Relaxed structures: Ag3GaAl2

One point defect at a time was put into Ag3GaAl2: Al vacancy; Ag vacancy (site 1 of 2); H interstitial. The perfect cell has 24 atoms. Its lattice was held, and the atoms relaxed.

A neutral Al vacancy in Ag3GaAl2 (Pmmn), 24-atom cell, relaxed in r2SCAN:
23
Lattice="-4.7279 0 -4.7771 4.7279 0 -4.7771 0 -8.7695 0" pbc="T T T"
Al 0.04 -7.294 -7.601
Ga 0.086 -4.453 -7.613
Al -0.017 -1.446 -7.619
Ga 2.364 -8.686 -6.725
Al -2.364 -5.824 -6.744
Al -2.364 -2.951 -6.731
Al 2.364 -2.956 -6.735
Ga -2.364 -0.001 -6.692
Ag -0.012 -5.873 -5.267
Ag 0.021 -2.905 -5.294
Ag 0.023 -8.761 -5.223
Ag -2.364 -7.274 -4.263
Ag 2.364 -7.284 -4.266
Ag -2.364 -4.381 -4.337
Ag 2.364 -4.372 -4.317
Ag -2.364 -1.498 -4.281
Ag 2.364 -1.486 -4.279
Al -0.04 -7.294 -2.823
Ga -0.086 -4.453 -2.836
Al 0.017 -1.446 -2.842
Ag 0.012 -5.873 -0.49
Ag -0.021 -2.905 -0.517
Ag -0.023 -8.761 -0.446

A neutral Al vacancy in Ag3GaAl2 (Pmmn), 24-atom cell, relaxed in PBEsol:
23
Lattice="-4.726 0 -4.7162 4.726 0 -4.7162 0 -8.7348 0" pbc="T T T"
Al 0.056 -7.257 -7.517
Ga 0.095 -4.435 -7.523
Al -0.009 -1.441 -7.533
Ga -2.363 -8.732 -6.603
Ga 2.363 -8.637 -6.623
Al -2.363 -5.804 -6.644
Al 2.363 -2.972 -6.628
Al -2.363 -2.936 -6.632
Ag 0.02 -8.728 -5.17
Ag -0.002 -5.846 -5.203
Ag 0.017 -2.896 -5.223
Ag -2.363 -4.367 -4.279
Ag -2.363 -7.251 -4.226
Ag 2.363 -7.257 -4.208
Ag 2.363 -4.36 -4.247
Ag -2.363 -1.487 -4.212
Ag 2.363 -1.476 -4.223
Al -0.056 -7.257 -2.801
Ga -0.095 -4.435 -2.807
Al 0.009 -1.441 -2.817
Ag -0.02 -8.728 -0.453
Ag 0.002 -5.846 -0.487
Ag -0.017 -2.896 -0.507

A neutral Ag vacancy (site 1 of 2) in Ag3GaAl2 (Pmmn), 24-atom cell, relaxed in r2SCAN:
{"group": "Amm2", "cell": {"a": 8.77, "b": 9.456, "c": 9.554}, "sites": [["Ag", "2b", 0.5, 0, 0.7014], ["Ag", "4c", 0.1732, 0, 0.6981], ["Ag", "4c", 0.1757, 0, 0.1972], ["Ag", "4d", 0, 0.25, 0.2969], ["Ag", "8f", 0.3318, 0.2459, 0.3006], ["Al", "4c", 0.3372, 0, 0.45], ["Al", "4c", 0.3402, 0, 0.9567], ["Al", "8f", 0.1667, 0.2493, 0.0466], ["Ga", "2a", 0, 0, 0.4538], ["Ga", "2a", 0, 0, 0.9522], ["Ga", "4e", 0.5, 0.2378, 0.0521]]}

A neutral Ag vacancy (site 1 of 2) in Ag3GaAl2 (Pmmn), 24-atom cell, relaxed in PBEsol:
{"group": "Amm2", "cell": {"a": 8.735, "b": 9.452, "c": 9.432}, "sites": [["Ag", "2b", 0.5, 0, 0.6992], ["Ag", "4c", 0.1728, 0, 0.6972], ["Ag", "4c", 0.1744, 0, 0.1968], ["Ag", "4d", 0, 0.2497, 0.7987], ["Ag", "8f", 0.3318, 0.2468, 0.3012], ["Al", "4c", 0.3382, 0, 0.447], ["Al", "4c", 0.3402, 0, 0.9557], ["Al", "8f", 0.1669, 0.2498, 0.0483], ["Ga", "2a", 0, 0, 0.452], ["Ga", "2a", 0, 0, 0.9509], ["Ga", "4e", 0.5, 0.2367, 0.0534]]}

A neutral H interstitial in Ag3GaAl2 (Pmmn), 24-atom cell, relaxed in r2SCAN:
{"group": "Amm2", "cell": {"a": 8.77, "b": 9.456, "c": 9.554}, "sites": [["Ag", "2b", 0.5, 0, 0.2211], ["Ag", "2b", 0.5, 0, 0.7024], ["Ag", "4c", 0.1683, 0, 0.6906], ["Ag", "4c", 0.1721, 0, 0.1934], ["Ag", "4d", 0, 0.2494, 0.2929], ["Ag", "8f", 0.3301, 0.2488, 0.8012], ["Al", "4c", 0.3174, 0, 0.9424], ["Al", "4c", 0.3291, 0, 0.4524], ["Al", "8f", 0.164, 0.2489, 0.0433], ["Ga", "2a", 0, 0, 0.4462], ["Ga", "2a", 0, 0, 0.9489], ["Ga", "4e", 0.5, 0.2351, 0.5458], ["H", "2b", 0.5, 0, 0.0208]]}

A neutral H interstitial in Ag3GaAl2 (Pmmn), 24-atom cell, relaxed in PBEsol:
{"group": "Amm2", "cell": {"a": 8.735, "b": 9.452, "c": 9.432}, "sites": [["Ag", "2b", 0.5, 0, 0.2197], ["Ag", "2b", 0.5, 0, 0.7], ["Ag", "4c", 0.1673, 0, 0.6896], ["Ag", "4c", 0.1713, 0, 0.1932], ["Ag", "4d", 0, 0.2496, 0.2945], ["Ag", "8f", 0.3306, 0.2491, 0.8015], ["Al", "4c", 0.3165, 0, 0.9399], ["Al", "4c", 0.3301, 0, 0.4516], ["Al", "8f", 0.1643, 0.2491, 0.045], ["Ga", "2a", 0, 0, 0.4446], ["Ga", "2a", 0, 0, 0.9478], ["Ga", "4e", 0.5, 0.2395, 0.5471], ["H", "2b", 0.5, 0, 0.0224]]}
